Crystal record: La4Hf2ZrO12 (R-3)

This crystal was built from La4Ti3O12 (R-3) by replacing Ti by Zr, then replacing 66.7% of the Zr by Hf in an ordered pattern.

Structure relaxed by PBEsol in the program GPAW. Also run on that structure: the hybrid PBEsol0 (VASP). Relaxed separately: the machine-learned potential MACE-MPA-0.

Computing times, on virtual CPUs of a shared server
Method | k-points | One run
PBEsol (GPAW) | 4×4×4 | 82 min on 8 CPUs
LAK (VASP) | 4×4×4 | not given
PBEsol0 (VASP) | 2×2×2 | not given
MACE-MPA-0 | n/a | under 1 s on 1 CPU
One run is the wall time to compute the 19-atom cell from scratch, at fixed geometry with those k-points, plus any analysis of its bands, orbitals and charges, which differs between methods.

Property | Method and value
Band gap (eV) | PBEsol gives 4.07, PBEsol0 gives 6.39
Formation energy (eV/atom) | PBEsol gives −3.540, MACE-MPA-0 gives −3.651
Volume per atom (Å³) | PBEsol gives 13.47, MACE-MPA-0 gives 13.90
Bulk modulus (GPa) | MACE-MPA-0 gives 143

In PBEsol the gap is nearly direct; the valence edge is mainly O p.

At 0 K, MACE-MPA-0 finds no imaginary vibration in a supercell of 76 atoms.

The crystal is trigonal (R-3). Its primitive cell in POSCAR format:
La4Hf2ZrO12
1.0
-5.7877 0 0
2.8938 -5.0123 0
2.8938 1.6708 8.8226
O Zr Hf La
12 1 2 4
Direct
0.8279 0.725 0.3698
0.267 0.542 0.3698
0.6448 0.1029 0.3698
0.1721 0.275 0.6302
0.733 0.458 0.6302
0.3552 0.8971 0.6302
0.1679 0.8714 0.874
0.9974 0.7035 0.126
0.4226 0.2939 0.126
0.8321 0.1286 0.126
0.0026 0.2965 0.874
0.5774 0.7061 0.874
0 0 0
0.8479 0.4239 0.2718
0.1521 0.5761 0.7282
0.2781 0.1391 0.4172
0.7219 0.8609 0.5828
0.5644 0.2822 0.8466
0.4356 0.7178 0.1534